Relaxed structures: KScAg4O4

Hydrostatic pressure was applied to KScAg4O4. The atoms and the lattice relaxed at each pressure.

KScAg4O4 (I-4m2), unstable to distortion according to a learned potential, relaxed in PBEsol (VASP):
{"group": "I-4m2", "cell": {"a": 5.467, "c": 10.149}, "sites": [["Ag", "8i", 0, 0.2558, 0.1063], ["K", "2b", 0, 0, 0.5], ["O", "4e", 0, 0, 0.2553], ["O", "4f", 0, 0.5, 0.5564], ["Sc", "2d", 0, 0.5, 0.75]]}

KScAg4O4 (I-4m2), at 5 GPa, relaxed in r2SCAN (VASP):
{"group": "I-4m2", "cell": {"a": 5.303, "c": 10.308}, "sites": [["Ag", "8i", 0, 0.2551, 0.1074], ["K", "2b", 0, 0, 0.5], ["O", "4e", 0, 0, 0.2605], ["O", "4f", 0, 0.5, 0.5586], ["Sc", "2d", 0, 0.5, 0.75]]}

KScAg4O4 (I-4m2), at 5 GPa, relaxed in PBEsol (VASP):
{"group": "I-4m2", "cell": {"a": 5.285, "c": 10.171}, "sites": [["Ag", "8i", 0, 0.2549, 0.1081], ["K", "2b", 0, 0, 0.5], ["O", "4e", 0, 0, 0.2607], ["O", "4f", 0, 0.5, 0.5569], ["Sc", "2d", 0, 0.5, 0.75]]}

KScAg4O4 (I-4m2), at 10 GPa, relaxed in r2SCAN (VASP):
{"group": "I-4m2", "cell": {"a": 5.18, "c": 10.298}, "sites": [["Ag", "8i", 0, 0.2545, 0.1086], ["K", "2b", 0, 0, 0.5], ["O", "4e", 0, 0, 0.2641], ["O", "4f", 0, 0.5, 0.5587], ["Sc", "2d", 0, 0.5, 0.75]]}

KScAg4O4 (I-4m2), at 10 GPa, relaxed in PBEsol (VASP):
{"group": "I-4m2", "cell": {"a": 5.161, "c": 10.165}, "sites": [["Ag", "8i", 0, 0.2542, 0.1093], ["K", "2b", 0, 0, 0.5], ["O", "4e", 0, 0, 0.2644], ["O", "4f", 0, 0.5, 0.5571], ["Sc", "2d", 0, 0.5, 0.75]]}

KScAg4O4 (I-4m2), at 20 GPa, relaxed in r2SCAN (VASP):
{"group": "I-4m2", "cell": {"a": 5.012, "c": 10.254}, "sites": [["Ag", "8i", 0, 0.2537, 0.1103], ["K", "2b", 0, 0, 0.5], ["O", "4e", 0, 0, 0.2689], ["O", "4f", 0, 0.5, 0.5588], ["Sc", "2d", 0, 0.5, 0.75]]}

KScAg4O4 (I-4m2), at 20 GPa, relaxed in PBEsol (VASP):
{"group": "I-4m2", "cell": {"a": 4.993, "c": 10.126}, "sites": [["Ag", "8i", 0, 0.2535, 0.1111], ["K", "2b", 0, 0, 0.5], ["O", "4e", 0, 0, 0.2693], ["O", "4f", 0, 0.5, 0.5573], ["Sc", "2d", 0, 0.5, 0.75]]}
